Relaxed structures: IrInBi

Films of IrInBi with (110) faces were cut to different thicknesses. Each has the bulk's composition, and bare surfaces. The in-plane lattice was held at the bulk's, and all atoms relaxed.

IrInBi (F-43m), relaxed in LDA (VASP):
{"group": "F-43m", "cell": {"a": 6.449}, "sites": [["Bi", "4c", 0.25, 0.25, 0.25], ["In", "4d", 0.25, 0.25, 0.75], ["Ir", "4a", 0, 0, 0]]}

The (110) surface of IrInBi (F-43m), 4.6 Å film, relaxed in LDA (VASP):
6
Lattice="6.4494 0 0 0 4.5604 0 0 0 15.2769" pbc="T T F"
Bi 4.766 0 6.326
In 1.743 0 6.622
Ir 3.165 2.28 6.762
Ir 6.39 0 8.515
In 4.967 2.28 8.655
Bi 1.541 2.28 8.951

The (110) surface of IrInBi (F-43m), 6.8 Å film, relaxed in LDA (VASP):
9
Lattice="6.4494 0 0 0 4.5604 0 0 0 17.5537" pbc="T T F"
Bi 4.828 0 6.398
In 1.696 0 6.547
Ir 3.236 2.28 6.672
Ir 6.342 0 8.777
Bi 1.544 2.28 8.777
In 4.84 2.28 8.777
Ir 3.236 2.28 10.882
In 1.696 0 11.006
Bi 4.828 0 11.156

The (110) surface of IrInBi (F-43m), 9.1 Å film, relaxed in LDA (VASP):
12
Lattice="6.4494 0 0 0 4.5604 0 0 0 19.8306" pbc="T T F"
Bi 4.826 0 6.337
In 1.707 0 6.581
Ir 3.229 2.28 6.693
Ir 6.39 0 8.735
Bi 1.579 2.28 8.82
In 4.841 2.28 8.769
Bi 4.803 0 11.01
In 1.617 0 11.062
Ir 3.166 2.28 11.095
Ir 0.005 0 13.138
In 4.932 2.28 13.25
Bi 1.601 2.28 13.493

The (110) surface of IrInBi (F-43m), 11.4 Å film, relaxed in LDA (VASP):
15
Lattice="6.4494 0 0 0 4.5604 0 0 0 22.1074" pbc="T T F"
Bi 4.82 0 6.345
In 1.708 0 6.564
Ir 3.223 2.28 6.687
Ir 6.389 0 8.715
Bi 1.575 2.28 8.816
In 4.85 2.28 8.761
In 1.598 0 11.054
Bi 4.845 0 11.054
Ir 3.248 2.28 11.054
Bi 1.575 2.28 13.292
In 4.85 2.28 13.346
Ir 6.389 0 13.393
Ir 3.223 2.28 15.42
In 1.708 0 15.543
Bi 4.82 0 15.762
